Relaxed structures: Cs2SnCl6

In Cs2SnCl6, every Cs atom was replaced by K or Rb. Each began in the structure of Cs2SnCl6, and the atoms and the lattice relaxed within its symmetry.

Cs2SnCl6 (Fm-3m), relaxed in PBEsol (GPAW):
{"group": "Fm-3m", "cell": {"a": 10.326}, "sites": [["Cl", "24e", 0, 0, 0.2371], ["Cs", "8c", 0.25, 0.25, 0.25], ["Sn", "4a", 0, 0, 0]]}

K2SnCl6 (Fm-3m), unstable to distortion according to a learned potential, relaxed in AM05 (SIESTA):
{"group": "Fm-3m", "cell": {"a": 10.223}, "sites": [["Cl", "24e", 0, 0, 0.2419], ["K", "8c", 0.25, 0.25, 0.25], ["Sn", "4a", 0, 0, 0]]}

Rb2SnCl6 (Fm-3m), relaxed in PBEsol (GPAW):
{"group": "Fm-3m", "cell": {"a": 10.066}, "sites": [["Cl", "24e", 0, 0, 0.2427], ["Rb", "8c", 0.25, 0.25, 0.25], ["Sn", "4a", 0, 0, 0]]}

Rb2SnCl6 (Fm-3m), relaxed in AM05 (SIESTA):
{"group": "Fm-3m", "cell": {"a": 10.402}, "sites": [["Cl", "24e", 0, 0, 0.2382], ["Rb", "8c", 0.25, 0.25, 0.25], ["Sn", "4a", 0, 0, 0]]}

Rb2SnCl6 (Fm-3m), held on the lattice of Cs2SnCl6, relaxed in PBEsol (GPAW):
{"group": "Fm-3m", "cell": {"a": 10.326}, "sites": [["Cl", "24e", 0, 0, 0.2372], ["Rb", "8c", 0.25, 0.25, 0.25], ["Sn", "4a", 0, 0, 0]]}

Rb2SnCl6 (Fm-3m), held on the lattice of Cs2SnCl6, relaxed in r2SCAN (VASP):
{"group": "Fm-3m", "cell": {"a": 10.457}, "sites": [["Cl", "24e", 0, 0, 0.2348], ["Rb", "8c", 0.25, 0.25, 0.25], ["Sn", "4a", 0, 0, 0]]}

Rb2SnCl6 (Fm-3m), held on the lattice of Cs2SnCl6, relaxed in AM05 (SIESTA):
{"group": "Fm-3m", "cell": {"a": 10.684}, "sites": [["Cl", "24e", 0, 0, 0.2325], ["Rb", "8c", 0.25, 0.25, 0.25], ["Sn", "4a", 0, 0, 0]]}
